Relaxed structures: Sb2S3

In Sb2S3, one S atom in 21 (3-fold site) was replaced by Cl, As or I. All runs used one cell of 35 atoms, in which the atoms and the lattice relaxed.

Sb2S3 (R-3m), relaxed in rev-vdW-DF2 (VASP):
{"group": "R-3m", "cell": {"a": 3.911, "c": 27.526}, "sites": [["S", "3a", 0, 0, 0], ["S", "6c", 0, 0, 0.2149], ["Sb", "6c", 0, 0, 0.3992]]}

Sb2S3 (R-3m), relaxed in LDA (CP2K):
{"group": "R-3m", "cell": {"a": 3.864, "c": 26.391}, "sites": [["S", "3a", 0, 0, 0], ["S", "6c", 0, 0, 0.2109], ["Sb", "6c", 0, 0, 0.4007]]}

Cl substituting for S (3-fold site) in Sb2S3 (R-3m), 1 in 21, relaxed in rev-vdW-DF2 (VASP):
{"group": "R3", "cell": {"a": 10.488, "c": 27.261}, "sites": [["Cl", "3a", 0, 0, 0.9329], ["S", "3a", 0, 0, 0.1431], ["S", "3a", 0, 0, 0.3573], ["S", "9b", 0.0453, 0.2415, 0.0253], ["S", "9b", 0.0494, 0.2354, 0.5935], ["S", "9b", 0.0494, 0.2381, 0.8076], ["S", "9b", 0.1328, 0.7101, 0.1464], ["S", "9b", 0.139, 0.7068, 0.9265], ["S", "9b", 0.1435, 0.7193, 0.3592], ["Sb", "3a", 0, 0, 0.5432], ["Sb", "3a", 0, 0, 0.7461], ["Sb", "9b", 0.0457, 0.2372, 0.2083], ["Sb", "9b", 0.0483, 0.2406, 0.4082], ["Sb", "9b", 0.1308, 0.7167, 0.5396], ["Sb", "9b", 0.1454, 0.7192, 0.7444]]}

Cl substituting for S (3-fold site) in Sb2S3 (R-3m), 1 in 21, relaxed in LDA (CP2K):
{"group": "R3", "cell": {"a": 10.345, "c": 26.232}, "sites": [["Cl", "3a", 0, 0, 0.3641], ["S", "3a", 0, 0, 0.5714], ["S", "3a", 0, 0, 0.7827], ["S", "9b", 0.0476, 0.2413, 0.4505], ["S", "9b", 0.0481, 0.2374, 0.2368], ["S", "9b", 0.0495, 0.2362, 0.0259], ["S", "9b", 0.135, 0.7106, 0.5744], ["S", "9b", 0.1403, 0.7078, 0.3589], ["S", "9b", 0.1439, 0.7191, 0.7839], ["Sb", "3a", 0, 0, 0.1726], ["Sb", "3a", 0, 0, 0.9734], ["Sb", "9b", 0.0444, 0.2365, 0.6386], ["Sb", "9b", 0.048, 0.2402, 0.8359], ["Sb", "9b", 0.132, 0.7167, 0.9691], ["Sb", "9b", 0.1443, 0.717, 0.1715]]}

As substituting for S (3-fold site) in Sb2S3 (R-3m), 1 in 21, relaxed in rev-vdW-DF2 (VASP):
{"group": "R3", "cell": {"a": 10.354, "c": 27.37}, "sites": [["As", "3a", 0, 0, 0.631], ["S", "3a", 0, 0, 0.2146], ["S", "3a", 0, 0, 0.4277], ["S", "9b", 0.0436, 0.8106, 0.881], ["S", "9b", 0.0468, 0.8083, 0.3102], ["S", "9b", 0.0525, 0.8141, 0.0972], ["S", "9b", 0.1392, 0.4243, 0.4299], ["S", "9b", 0.1411, 0.4273, 0.2151], ["S", "9b", 0.1466, 0.4296, 0.6437], ["Sb", "3a", 0, 0, 0.0311], ["Sb", "3a", 0, 0, 0.8282], ["Sb", "9b", 0.0457, 0.8118, 0.6912], ["Sb", "9b", 0.0518, 0.8096, 0.4952], ["Sb", "9b", 0.141, 0.4278, 0.0315], ["Sb", "9b", 0.142, 0.4307, 0.8274]]}

As substituting for S (3-fold site) in Sb2S3 (R-3m), 1 in 21, relaxed in LDA (CP2K):
{"group": "R3", "cell": {"a": 10.228, "c": 26.292}, "sites": [["As", "3a", 0, 0, 0.9146], ["S", "3a", 0, 0, 0.5037], ["S", "3a", 0, 0, 0.714], ["S", "9b", 0.045, 0.8101, 0.1704], ["S", "9b", 0.047, 0.8092, 0.5922], ["S", "9b", 0.051, 0.8131, 0.383], ["S", "9b", 0.1404, 0.4264, 0.7153], ["S", "9b", 0.1428, 0.4291, 0.5045], ["S", "9b", 0.1457, 0.43, 0.9256], ["Sb", "3a", 0, 0, 0.1154], ["Sb", "3a", 0, 0, 0.315], ["Sb", "9b", 0.046, 0.8122, 0.9763], ["Sb", "9b", 0.0501, 0.8091, 0.7822], ["Sb", "9b", 0.1418, 0.428, 0.3152], ["Sb", "9b", 0.1427, 0.4302, 0.1145]]}

I substituting for S (3-fold site) in Sb2S3 (R-3m), 1 in 21, relaxed in rev-vdW-DF2 (VASP) (doubtful):
{"group": "R3", "cell": {"a": 10.542, "c": 27.74}, "sites": [["I", "3a", 0, 0, 0.9153], ["S", "3a", 0, 0, 0.4982], ["S", "3a", 0, 0, 0.711], ["S", "9b", 0.0349, 0.8007, 0.5993], ["S", "9b", 0.0466, 0.8058, 0.1627], ["S", "9b", 0.0542, 0.8031, 0.3782], ["S", "9b", 0.1252, 0.4138, 0.4963], ["S", "9b", 0.1467, 0.428, 0.7175], ["S", "9b", 0.1536, 0.4355, 0.9331], ["Sb", "3a", 0, 0, 0.11], ["Sb", "3a", 0, 0, 0.3164], ["Sb", "9b", 0.0513, 0.7912, 0.9853], ["Sb", "9b", 0.0594, 0.814, 0.7786], ["Sb", "9b", 0.1431, 0.4304, 0.3173], ["Sb", "9b", 0.1456, 0.4264, 0.1146]]}

I substituting for S (3-fold site) in Sb2S3 (R-3m), 1 in 21, relaxed in r2SCAN+D4 (VASP) (doubtful: this method may have relaxed the cell to another structure than the given one):
{"group": "R3", "cell": {"a": 10.609, "c": 29.248}, "sites": [["I", "3a", 0, 0, 0.959], ["S", "3a", 0, 0, 0.1622], ["S", "3a", 0, 0, 0.3575], ["S", "9b", 0.0002, 0.7921, 0.261], ["S", "9b", 0.0277, 0.4035, 0.6915], ["S", "9b", 0.0443, 0.2195, 0.7927], ["S", "9b", 0.0652, 0.2157, 0.5855], ["S", "9b", 0.0992, 0.6941, 0.362], ["S", "9b", 0.1155, 0.739, 0.1545], ["Sb", "3a", 0, 0, 0.5338], ["Sb", "3a", 0, 0, 0.7407], ["Sb", "9b", 0.0402, 0.2312, 0.2063], ["Sb", "9b", 0.0833, 0.2374, 0.4072], ["Sb", "9b", 0.0985, 0.7049, 0.5484], ["Sb", "9b", 0.1877, 0.7747, 0.74]]}

I substituting for S (3-fold site) in Sb2S3 (R-3m), 1 in 21, relaxed in LDA (CP2K):
{"group": "R3", "cell": {"a": 10.392, "c": 26.703}, "sites": [["I", "3a", 0, 0, 0.3707], ["S", "3a", 0, 0, 0.5731], ["S", "3a", 0, 0, 0.7848], ["S", "9b", 0.0474, 0.2495, 0.4537], ["S", "9b", 0.0499, 0.2377, 0.2363], ["S", "9b", 0.0505, 0.2335, 0.023], ["S", "9b", 0.1366, 0.7044, 0.3563], ["S", "9b", 0.1409, 0.714, 0.786], ["S", "9b", 0.1411, 0.7205, 0.5731], ["Sb", "3a", 0, 0, 0.1735], ["Sb", "3a", 0, 0, 0.9714], ["Sb", "9b", 0.0438, 0.236, 0.6369], ["Sb", "9b", 0.0521, 0.2402, 0.8371], ["Sb", "9b", 0.1259, 0.7179, 0.9669], ["Sb", "9b", 0.1448, 0.7205, 0.173]]}
